TiCuZnGe (Pmmm)

TiCuZnGe was built from TiAuZnGa (Pmmm) by replacing Ga by Al, then replacing Au by Cu, then replacing Al by Ge.

Method
The geometry is from r2SCAN (our DFT code, 500 eV cutoff) under symmetry constraints. Single-point runs followed with RPA@r2SCAN (VASP). Values from the hybrid HSE06 (our DFT code) and PBEsol (our DFT code) follow a separate relaxation.

Computing times, on virtual CPUs of a shared Intel Xeon server
Method | k-points | One run
r2SCAN (our DFT code) | 9×9×9 | 43 s on 1 CPU
PBEsol (our DFT code) | 9×9×9 | 35 s on 1 CPU
MS-B86bl (VASP) | 9×9×9 | not given
rSCAN (GPAW) | 9×9×9 | not given
HSE06 (our DFT code) | 7×7×7 | 49 s on 2 CPUs
RPA@r2SCAN (VASP) | n/a | not given
One run is the wall time to compute the 4-atom cell from scratch, at fixed geometry with those k-points, plus any analysis of its bands, orbitals and charges, which differs between methods. The RPA's time for a cell covers about twenty starts of its program, on the primitive cell and several k-meshes, which count as one run.

The RPA's numerical error is about 5 meV per atom in a crystal with a clear gap and 15 in one without, or at times three times that, so it doesn't resolve smaller differences. The Fermi velocity is from interpolated bands, which at times puts it 10 to 20% too low. HSE06 tends to make a metal's bands too wide and its moments too large, so a GGA is often nearer to measurement. The density of states is a broadened average over interpolated bands, and can be 20% or more from the value at the Fermi level itself.

Structure
The crystal is orthorhombic (Pmmm). Its primitive cell in POSCAR format:
TiCuZnGe
1.0
3.7211 0 0
0 3.7459 0
0 0 4.0437
Ti Zn Ge Cu
1 1 1 1
Direct
0 0 0
0.5 0 0.5
0.5 0.5 0
0 0.5 0.5

Stability
At 0 K, r2SCAN finds no imaginary vibration at the zone centre.

Properties
Property | r2SCAN | HSE06 | PBEsol | RPA@r2SCAN
Formation energy (eV/atom) | −0.318 | −0.329 | −0.354 | −0.313
Volume per atom (Å³) | 14.09 | 14.30 | 13.83 | n/a
Bulk modulus (GPa) | n/a | 125 | 135 | n/a
Density of states at E_F (states/eV per atom) | 0.34 | 0.26 | 0.36 | n/a
Shear modulus (GPa) | n/a | 72 | 74 | n/a
Debye temperature from elasticity (K) | n/a | 431 | 435 | n/a
Highest phonon at Γ (cm⁻¹) | 306 | 304 | 307 | n/a
Mean Fermi velocity (10⁵ m/s) | 5.6 | 7.5 | 5.4 | n/a

It has no band gap in r2SCAN, and the states at the Fermi level are mainly Ti d. It has none in HSE06 either.